Relaxed structures: TaMoCo6

In TaMoCo6, one Ta atom in 4 was replaced by Sc, Ti or W. All runs used one cell of 32 atoms, in which the atoms and the lattice relaxed.

TaMoCo6 (P4/mmm), relaxed in PBEsol (VASP):
{"group": "P4/mmm", "cell": {"a": 5.042, "c": 3.558}, "sites": [["Co", "2f", 0, 0.5, 0], ["Co", "4k", 0.2449, 0.2449, 0.5], ["Mo", "1a", 0, 0, 0], ["Ta", "1c", 0.5, 0.5, 0]]}

Sc substituting for Ta in TaMoCo6 (P4/mmm), 1 in 4, relaxed in PBEsol (VASP):
{"group": "I4/mmm", "cell": {"a": 7.137, "c": 14.238}, "sites": [["Co", "8f", 0.25, 0.25, 0.25], ["Co", "8h", 0.2474, 0.2474, 0.5], ["Co", "16n", 0, 0.2539, 0.3748], ["Co", "16n", 0, 0.2581, 0.1263], ["Mo", "4c", 0, 0.5, 0], ["Mo", "4d", 0, 0.5, 0.25], ["Sc", "2a", 0, 0, 0], ["Ta", "2b", 0, 0, 0.5], ["Ta", "4e", 0, 0, 0.249]]}

Ti substituting for Ta in TaMoCo6 (P4/mmm), 1 in 4, relaxed in PBEsol (VASP):
{"group": "I4/mmm", "cell": {"a": 7.112, "c": 14.207}, "sites": [["Co", "8f", 0.25, 0.25, 0.25], ["Co", "8h", 0.2482, 0.2482, 0], ["Co", "16n", 0, 0.2535, 0.1243], ["Co", "16n", 0, 0.255, 0.3751], ["Mo", "4c", 0, 0.5, 0], ["Mo", "4d", 0, 0.5, 0.25], ["Ta", "2b", 0, 0, 0.5], ["Ta", "4e", 0, 0, 0.2499], ["Ti", "2a", 0, 0, 0]]}

W substituting for Ta in TaMoCo6 (P4/mmm), 1 in 4, relaxed in PBEsol (VASP):
{"group": "I4/mmm", "cell": {"a": 7.119, "c": 14.221}, "sites": [["Co", "8f", 0.25, 0.25, 0.25], ["Co", "8h", 0.2474, 0.2474, 0], ["Co", "16n", 0, 0.2523, 0.1238], ["Co", "16n", 0, 0.2559, 0.3753], ["Mo", "4c", 0, 0.5, 0], ["Mo", "4d", 0, 0.5, 0.25], ["Ta", "2b", 0, 0, 0.5], ["Ta", "4e", 0, 0, 0.2508], ["W", "2a", 0, 0, 0]]}
